Cubic NbTiIr4 from first principles

NbTiIr4 was derived from ZrTiIr4 (F-43m; itself made from ZrCo2 by substitution) by replacing Zr by Nb.

How was it computed?
Structure relaxed by PBEsol in the program VASP. Relaxed separately: the machine-learned potential PET-MAD-S 1.6.

Computing times, on virtual CPUs of a shared server
Method | k-points | One run
PBEsol (VASP) | 9×9×9 | 54 s on 1 CPU
PET-MAD-S 1.6 | n/a | under 1 s on 1 CPU
One run is the wall time to compute the 6-atom cell from scratch, at fixed geometry with those k-points, plus any analysis of its bands, orbitals and charges, which differs between methods.

A machine-learned potential finds that this structure, once disturbed, distorts and gains at least 169 meV per atom. The density of states is a broadened average over interpolated bands, and can be 20% or more from the value at the Fermi level itself.

Where are the atoms?
data_NbTiIr4
_symmetry_space_group_name_H-M 'F-43m'
_symmetry_Int_Tables_number 216
_cell_length_a 7.215
_cell_length_b 7.215
_cell_length_c 7.215
_cell_angle_alpha 90
_cell_angle_beta 90
_cell_angle_gamma 90
loop_
_atom_site_label
_atom_site_fract_x
_atom_site_fract_y
_atom_site_fract_z
Ti1 0.25 0.25 0.25
Nb1 0 0 0
Ir1 0.1247 0.1247 0.6247

What does the calculation predict?
Property | Method and value
Formation energy (eV/atom) | PBEsol gives −0.288, PET-MAD-S 1.6 gives −0.359
Volume per atom (Å³) | PBEsol gives 15.65, PET-MAD-S 1.6 gives 15.97
Density of states at E_F (states/eV per atom) | PBEsol gives 1.32

It has no band gap in PBEsol, and the states at the Fermi level are mainly Ir d and Ti d.

What is known of its stability?
At 0 K, PET-MAD-S 1.6 finds it unstable, with imaginary vibration at the zone centre (down to 116i cm⁻¹).